Relaxed structures: TiVSi2

In TiVSi2, every Ti atom was replaced by Zr, Nb or Hf. Each began in the structure of TiVSi2, and the atoms and the lattice relaxed within its symmetry.

HfVSi2 (Cmmm), held on the lattice of TiVSi2, relaxed in PBE (VASP):
{"group": "Cmmm", "cell": {"a": 3.473, "b": 4.263, "c": 7.461}, "sites": [["Hf", "2a", 0, 0, 0], ["Si", "4l", 0, 0.5, 0.2717], ["V", "2d", 0, 0, 0.5]]}
